Computed properties of IrNiCu4 (P4/mmm)

The starting structure is a calculated one from the Alexandria database (agm005796938).

r2SCAN: meta-GGA DFT (our DFT code), gave the structure
HSE06: hybrid DFT (our DFT code), relaxed for itself

Computing times, on virtual CPUs of a shared Intel Xeon server
Method | k-points | One run
r2SCAN (our DFT code) | 14×14×4 | 1.8 min on 1 CPU
r2SCAN+rVV10 (our DFT code) | 14×14×4 | 80 s on 1 CPU
SCAN+rVV10 (VASP) | 14×14×4 | not given
HSEsol+SOC (our DFT code) | 11×11×3 | 2.8 min on 16 CPUs
HSE06 (our DFT code) | 11×11×3 | 1.7 min on 4 CPUs
PBEsol+DMFT (w2dynamics) | 20×20×6 | not given
One run is the wall time to compute the 6-atom cell from scratch, at fixed geometry with those k-points, plus any analysis of its bands, orbitals and charges, which differs between methods. DMFT's k-points and times are for primitive cells, which can have fewer atoms, and one run covers its bands and all the iterations of its loop.

The properties listed below are for a state with no moment on Ni. The plasma energy is the unscreened one, from the bands' slopes on the Fermi surface, which was sampled on a fine grid of its own, and not on the k-mesh. It is not the plasmon's energy, which is shifted by transitions between bands. Among metals that have been measured, Drude fits to optical data mostly come within 10% of such values for simple and noble metals. They are up to about 40% lower for transition metals and their compounds, and lower still for strongly correlated ones. The mean over directions is a root mean square, and can be far from the value in any one direction: here the values in the basal plane and along c differ by a factor of up to 1.6. Spin-orbit coupling can matter with Ir: in tests on metals with 5d elements, it lowered the plasma energy by 5% typically and 17% at most. The resistivity is only the part that phonons cause in a perfect, ordered crystal, by the Boltzmann equation with harmonic phonons and no thermal expansion. In tests, half of 74 compounds measured 1.1 to 2 times r2SCAN's value, or 1.2 to 2.1 times PBEsol's, in part from their defects. A quarter measured more, carbides often several times as much, and a few about a third less than was computed. Spin-orbit coupling is left out, and can matter with Ir: in tests with Ta, W, Re, Ir and Pt, leaving it out put the resistivity 4 to 36% low. The mean over directions is the inverse of the mean conductivity, and is near a polycrystal's value. HSE06 tends to make a metal's bands too wide and its moments too large, so a GGA is often nearer to measurement.

The crystal is tetragonal, P4/mmm (No. 123), with a = 2.600 Å, c = 10.511 Å. Its sites are Ni 1a (0, 0, 0); Cu 2g (0, 0, 0.3196), 2h (1/2, 1/2, 0.1556); Ir 1d (1/2, 1/2, 1/2).

Method | Formation energy (eV/atom) | Volume per atom (Å³) | Resistivity from phonons at 300 K (mean over directions), in μΩ cm | Drude plasma energy (mean over directions), in eV
r2SCAN | 0.104 | 11.84 | 9.83 | 5.83
HSE06 | 0.154 | 12.10 | n/a | n/a

It has no band gap in r2SCAN, and the states at the Fermi level are mainly Ir d and Ni d. It has none in HSEsol+SOC or HSE06 either. Dynamical mean-field theory (PBEsol+DMFT in w2dynamics; U = 8.5 eV and J = 0.93 eV on Ni d) describes the paramagnet at 600 K. Such results depend on U and J. The paramagnet is a Fermi liquid. It has a mass enhancement of 1.2 and no large unscreened d moment.

At 0 K, r2SCAN finds no imaginary vibration in a supercell of 300 atoms. In r2SCAN it is unstable against its elements.